Relaxed structures: AlB3P4

Biaxial strain was applied to AlB3P4 in the (010) plane. Positive strain is tensile. Indices refer to the conventional cell of the ordered crystal (Cm). On the cubic axes of the simpler crystal in which B and Al aren't told apart, (010) is of the type {110}. The atoms and the rest of the lattice relaxed, so that the only stress is the imposed one.

AlB3P4 (Cm), relaxed in AM05 (SIESTA):
{"group": "Cm", "cell": {"a": 11.233, "b": 3.345, "c": 5.919, "beta": 99.4}, "sites": [["Al", "2a", 0.2475, 0.5, 0.2487], ["B", "2a", 0.0051, 0.5, 0.5106], ["B", "2a", 0.2512, 0, 0.7502], ["B", "2a", 0.4941, 0.5, 0.9868], ["P", "2a", 0.0394, 0.5, 0.1785], ["P", "2a", 0.0695, 0, 0.6885], ["P", "2a", 0.3156, 0.5, 0.9083], ["P", "2a", 0.3276, 0, 0.4784]]}

AlB3P4 (Cm), -0.8% biaxial strain in the (010) plane, relaxed in r2SCAN (VASP):
{"group": "Cm", "cell": {"a": 11.133, "b": 3.356, "c": 5.873, "beta": 99.44}, "sites": [["Al", "2a", 0.248, 0.5, 0.2499], ["B", "2a", 0.0049, 0.5, 0.5106], ["B", "2a", 0.2515, 0, 0.7502], ["B", "2a", 0.4938, 0.5, 0.9869], ["P", "2a", 0.0401, 0.5, 0.1781], ["P", "2a", 0.0695, 0, 0.6881], ["P", "2a", 0.3152, 0.5, 0.909], ["P", "2a", 0.327, 0, 0.4772]]}

AlB3P4 (Cm), -0.8% biaxial strain in the (010) plane, relaxed in PBEsol (Quantum ESPRESSO):
{"group": "Cm", "cell": {"a": 11.102, "b": 3.342, "c": 5.852, "beta": 99.38}, "sites": [["Al", "2a", 0.2475, 0.5, 0.2495], ["B", "2a", 0.0056, 0.5, 0.5109], ["B", "2a", 0.2513, 0, 0.7509], ["B", "2a", 0.494, 0.5, 0.9864], ["P", "2a", 0.0387, 0.5, 0.1776], ["P", "2a", 0.0698, 0, 0.6882], ["P", "2a", 0.3154, 0.5, 0.9077], ["P", "2a", 0.3278, 0, 0.4788]]}

AlB3P4 (Cm), -0.8% biaxial strain in the (010) plane, relaxed in AM05 (SIESTA):
{"group": "Cm", "cell": {"a": 11.142, "b": 3.355, "c": 5.872, "beta": 99.4}, "sites": [["Al", "2a", 0.2475, 0.5, 0.2494], ["B", "2a", 0.0056, 0.5, 0.5108], ["B", "2a", 0.2512, 0, 0.751], ["B", "2a", 0.4943, 0.5, 0.9866], ["P", "2a", 0.039, 0.5, 0.1779], ["P", "2a", 0.0695, 0, 0.6882], ["P", "2a", 0.3154, 0.5, 0.9079], ["P", "2a", 0.3275, 0, 0.4782]]}

AlB3P4 (Cm), +0.8% biaxial strain in the (010) plane, relaxed in r2SCAN (VASP):
{"group": "Cm", "cell": {"a": 11.313, "b": 3.338, "c": 5.967, "beta": 99.44}, "sites": [["Al", "2a", 0.248, 0.5, 0.2487], ["B", "2a", 0.0042, 0.5, 0.5106], ["B", "2a", 0.2518, 0, 0.7488], ["B", "2a", 0.4933, 0.5, 0.9876], ["P", "2a", 0.0408, 0.5, 0.1789], ["P", "2a", 0.0693, 0, 0.6882], ["P", "2a", 0.3154, 0.5, 0.9097], ["P", "2a", 0.3272, 0, 0.4775]]}

AlB3P4 (Cm), +0.8% biaxial strain in the (010) plane, relaxed in PBEsol (Quantum ESPRESSO):
{"group": "Cm", "cell": {"a": 11.281, "b": 3.322, "c": 5.947, "beta": 99.38}, "sites": [["Al", "2a", 0.2475, 0.5, 0.2481], ["B", "2a", 0.0048, 0.5, 0.5108], ["B", "2a", 0.2515, 0, 0.7492], ["B", "2a", 0.4935, 0.5, 0.9869], ["P", "2a", 0.0395, 0.5, 0.1788], ["P", "2a", 0.0697, 0, 0.6885], ["P", "2a", 0.3157, 0.5, 0.9085], ["P", "2a", 0.328, 0, 0.4792]]}

AlB3P4 (Cm), +0.8% biaxial strain in the (010) plane, relaxed in AM05 (SIESTA):
{"group": "Cm", "cell": {"a": 11.322, "b": 3.336, "c": 5.966, "beta": 99.4}, "sites": [["Al", "2a", 0.2475, 0.5, 0.2481], ["B", "2a", 0.0047, 0.5, 0.5105], ["B", "2a", 0.2513, 0, 0.7494], ["B", "2a", 0.4938, 0.5, 0.987], ["P", "2a", 0.0397, 0.5, 0.179], ["P", "2a", 0.0694, 0, 0.6887], ["P", "2a", 0.3157, 0.5, 0.9087], ["P", "2a", 0.3277, 0, 0.4786]]}

AlB3P4 (Cm), +1.6% biaxial strain in the (010) plane, relaxed in r2SCAN (VASP):
{"group": "Cm", "cell": {"a": 11.403, "b": 3.33, "c": 6.015, "beta": 99.44}, "sites": [["Al", "2a", 0.2479, 0.5, 0.2482], ["B", "2a", 0.0039, 0.5, 0.5106], ["B", "2a", 0.2521, 0, 0.7482], ["B", "2a", 0.4931, 0.5, 0.988], ["P", "2a", 0.041, 0.5, 0.1792], ["P", "2a", 0.0693, 0, 0.6881], ["P", "2a", 0.3155, 0.5, 0.91], ["P", "2a", 0.3273, 0, 0.4776]]}

AlB3P4 (Cm), +1.6% biaxial strain in the (010) plane, relaxed in PBEsol (Quantum ESPRESSO):
{"group": "Cm", "cell": {"a": 11.371, "b": 3.314, "c": 5.994, "beta": 99.38}, "sites": [["Al", "2a", 0.2475, 0.5, 0.2476], ["B", "2a", 0.0044, 0.5, 0.5108], ["B", "2a", 0.2517, 0, 0.7485], ["B", "2a", 0.4932, 0.5, 0.9873], ["P", "2a", 0.0398, 0.5, 0.1791], ["P", "2a", 0.0696, 0, 0.6886], ["P", "2a", 0.3158, 0.5, 0.9088], ["P", "2a", 0.328, 0, 0.4793]]}

AlB3P4 (Cm), +1.6% biaxial strain in the (010) plane, relaxed in AM05 (SIESTA):
{"group": "Cm", "cell": {"a": 11.412, "b": 3.328, "c": 6.014, "beta": 99.4}, "sites": [["Al", "2a", 0.2475, 0.5, 0.2475], ["B", "2a", 0.0044, 0.5, 0.5105], ["B", "2a", 0.2515, 0, 0.7487], ["B", "2a", 0.4936, 0.5, 0.9873], ["P", "2a", 0.0401, 0.5, 0.1794], ["P", "2a", 0.0693, 0, 0.6888], ["P", "2a", 0.3159, 0.5, 0.9091], ["P", "2a", 0.3278, 0, 0.4788]]}

AlB3P4 (Cm), +1.6% biaxial strain in the (010) plane, other dimensions held, relaxed in r2SCAN (VASP):
{"group": "Cm", "cell": {"a": 11.403, "b": 3.347, "c": 6.015, "beta": 99.44}, "sites": [["Al", "2a", 0.2481, 0.5, 0.2485], ["B", "2a", 0.0039, 0.5, 0.5106], ["B", "2a", 0.2521, 0, 0.7483], ["B", "2a", 0.4931, 0.5, 0.988], ["P", "2a", 0.0411, 0.5, 0.1791], ["P", "2a", 0.0692, 0, 0.6881], ["P", "2a", 0.3155, 0.5, 0.91], ["P", "2a", 0.3271, 0, 0.4774]]}

AlB3P4 (Cm), +1.6% biaxial strain in the (010) plane, other dimensions held, relaxed in PBEsol (Quantum ESPRESSO):
{"group": "Cm", "cell": {"a": 11.371, "b": 3.331, "c": 5.994, "beta": 99.38}, "sites": [["Al", "2a", 0.2477, 0.5, 0.248], ["B", "2a", 0.0044, 0.5, 0.5108], ["B", "2a", 0.2517, 0, 0.7487], ["B", "2a", 0.4932, 0.5, 0.9873], ["P", "2a", 0.0398, 0.5, 0.1789], ["P", "2a", 0.0696, 0, 0.6885], ["P", "2a", 0.3157, 0.5, 0.9087], ["P", "2a", 0.3279, 0, 0.4791]]}

AlB3P4 (Cm), +1.6% biaxial strain in the (010) plane, other dimensions held, relaxed in AM05 (SIESTA):
{"group": "Cm", "cell": {"a": 11.412, "b": 3.345, "c": 6.014, "beta": 99.4}, "sites": [["Al", "2a", 0.2477, 0.5, 0.2479], ["B", "2a", 0.0044, 0.5, 0.5105], ["B", "2a", 0.2515, 0, 0.7489], ["B", "2a", 0.4936, 0.5, 0.9873], ["P", "2a", 0.0401, 0.5, 0.1793], ["P", "2a", 0.0693, 0, 0.6887], ["P", "2a", 0.3158, 0.5, 0.909], ["P", "2a", 0.3276, 0, 0.4785]]}
